Computed properties of Y4Rh4Pb3Si (I4mm)

Y4Rh4Pb3Si was derived from CaRhSi (P4/nmm) by replacing Ca by Y, then replacing 75% of the Si by Pb in an ordered pattern.

The DFT code relaxed the cell in r2SCAN, with the DFT code's soft PAW datasets, plane waves to 500 eV, Gaussian smearing of 0.1 eV. A copy was also relaxed with PBEsol and the machine-learned potential PET-OMat-S.

Computing times, on virtual CPUs of a shared AMD EPYC server
Method | k-points | One run
r2SCAN | 6×6×6 | 1.9 min on 1 CPU
PBEsol | 6×6×6 | 78 s on 1 CPU
r2SCAN+SOC | 6×6×6 | 2.1 min on 4 CPUs
PET-OMat-S | n/a | under 1 s on 1 CPU
One run is the wall time to compute the 12-atom cell from scratch, at fixed geometry with those k-points, plus any analysis of its bands, orbitals and charges, which differs between methods.

The density of states is a broadened average over interpolated bands, and can be 20% or more from the value at the Fermi level itself.

Formation energy (eV/atom): r2SCAN gives −0.747, PBEsol gives −0.672, PET-OMat-S gives −0.643
Volume per atom (Å³): r2SCAN gives 22.16, PBEsol gives 21.50, PET-OMat-S gives 22.47
Bulk modulus (GPa): PBEsol gives 87, PET-OMat-S gives 75
Density of states within 0.4 eV of E_F (states/eV per atom): r2SCAN gives 0.69, PBEsol gives 0.72
Shear modulus (GPa): PBEsol gives 35, PET-OMat-S gives 38
Debye temperature from elasticity (K): PBEsol gives 236, PET-OMat-S gives 246

It has no band gap in r2SCAN, and the states at the Fermi level are mainly Y d and Rh d.

At 0 K, r2SCAN finds no imaginary vibration at the zone centre. Its r2SCAN energy of mixing from YRhSi and YRhPb in the P4/nmm structure is +40 meV/atom.

The crystal is tetragonal (I4mm). Its primitive cell in POSCAR format:
Y4Rh4Pb3Si
1.0
-4.3675 4.3675 0
-4.3675 -4.3675 0
4.3675 0 6.9693
Pb Si Y Rh
3 1 4 4
Direct
0.1278 0.1278 0.7555
0.6278 0.6278 0.7555
0.3779 0.8779 0.2557
0.8461 0.3461 0.1922
0.8957 0.8957 0.2913
0.3957 0.3957 0.2913
0.6073 0.1073 0.7146
0.0977 0.5977 0.6954
0.9987 0.0134 0.0121
0.5134 0.4987 0.0121
0.9987 0.4987 0.0121
0.5134 0.0134 0.0121